Relaxed structures: MgPtO3

In MgPtO3, a fraction x of the Mg atoms was replaced by Zn. Every composition used one cell of 10 atoms with 2 of these sites, and the atoms and the lattice relaxed.

MgPtO3 (R3c), relaxed in HSE06 (our DFT code):
{"group": "R3c", "cell": {"a": 5.128, "c": 13.65}, "sites": [["Mg", "6a", 0, 0, 0.4986], ["O", "18b", 0.0368, 0.361, 0.2734], ["Pt", "6a", 0, 0, 0.2017]]}

MgPtO3 (R3c), relaxed in optB86b-vdW (VASP):
{"group": "R3c", "cell": {"a": 5.177, "c": 13.769}, "sites": [["Mg", "6a", 0, 0, 0.4999], ["O", "18b", 0.0026, 0.3021, 0.3942], ["Pt", "6a", 0, 0, 0.2968]]}

MgPtO3 (R3c), relaxed in r2SCAN+D3(BJ) (our DFT code):
{"group": "R3c", "cell": {"a": 5.133, "c": 13.671}, "sites": [["Mg", "6a", 0, 0, 0.4998], ["O", "18b", 0.0342, 0.3631, 0.2727], ["Pt", "6a", 0, 0, 0.2025]]}

MgPtO3 (R3c), relaxed in B3PW91 (VASP):
{"group": "R3c", "cell": {"a": 5.148, "c": 13.72}, "sites": [["Mg", "6a", 0, 0, 0.001], ["O", "18b", 0.0073, 0.3048, 0.3935], ["Pt", "6a", 0, 0, 0.298]]}

MgZnPt2O6 (R3), relaxed in PBEsol (our DFT code):
{"group": "R3", "cell": {"a": 5.183, "c": 13.544}, "sites": [["Mg", "3a", 0, 0, 0.4983], ["O", "9b", 0.0369, 0.6755, 0.7743], ["O", "9b", 0.0405, 0.3641, 0.2738], ["Pt", "3a", 0, 0, 0.2033], ["Pt", "3a", 0, 0, 0.7052], ["Zn", "3a", 0, 0, 0.99]]}

MgZnPt2O6 (R3), relaxed in optB86b-vdW (VASP):
{"group": "R3", "cell": {"a": 5.223, "c": 13.627}, "sites": [["Mg", "3a", 0, 0, 0.499], ["O", "9b", 0.0343, 0.6726, 0.7744], ["O", "9b", 0.0403, 0.3656, 0.2733], ["Pt", "3a", 0, 0, 0.2036], ["Pt", "3a", 0, 0, 0.7057], ["Zn", "3a", 0, 0, 0.9897]]}

MgZnPt2O6 (R3), relaxed in r2SCAN+D3(BJ) (our DFT code):
{"group": "R3", "cell": {"a": 5.171, "c": 13.547}, "sites": [["Mg", "3a", 0, 0, 0.501], ["O", "9b", 0.0072, 0.701, 0.8922], ["O", "9b", 0.0089, 0.303, 0.393], ["Pt", "3a", 0, 0, 0.2952], ["Pt", "3a", 0, 0, 0.7973], ["Zn", "3a", 0, 0, 0.0099]]}

MgZnPt2O6 (R3), relaxed in B3PW91 (VASP):
{"group": "R3", "cell": {"a": 5.186, "c": 13.628}, "sites": [["Mg", "3a", 0, 0, 0.5016], ["O", "9b", 0.0105, 0.7022, 0.8915], ["O", "9b", 0.0126, 0.3042, 0.3927], ["Pt", "3a", 0, 0, 0.2959], ["Pt", "3a", 0, 0, 0.798], ["Zn", "3a", 0, 0, 0.0108]]}

ZnPtO3 (R3c), relaxed in PBEsol (our DFT code):
{"group": "R3c", "cell": {"a": 5.209, "c": 13.416}, "sites": [["O", "18b", 0.04, 0.3624, 0.2753], ["Pt", "6a", 0, 0, 0.2057], ["Zn", "6a", 0, 0, 0.4888]]}

ZnPtO3 (R3c), relaxed in r2SCAN (our DFT code):
{"group": "R3c", "cell": {"a": 5.213, "c": 13.487}, "sites": [["O", "18b", 0.011, 0.3055, 0.3912], ["Pt", "6a", 0, 0, 0.2951], ["Zn", "6a", 0, 0, 0.0109]]}

ZnPtO3 (R3c), relaxed in r2SCAN+D3(BJ) (our DFT code):
{"group": "R3c", "cell": {"a": 5.203, "c": 13.415}, "sites": [["O", "18b", 0.0387, 0.3612, 0.2755], ["Pt", "6a", 0, 0, 0.2051], ["Zn", "6a", 0, 0, 0.4888]]}

ZnPtO3 (R3c), relaxed in B3PW91 (VASP):
{"group": "R3c", "cell": {"a": 5.218, "c": 13.532}, "sites": [["O", "18b", 0.0405, 0.359, 0.2761], ["Pt", "6a", 0, 0, 0.2042], ["Zn", "6a", 0, 0, 0.4881]]}
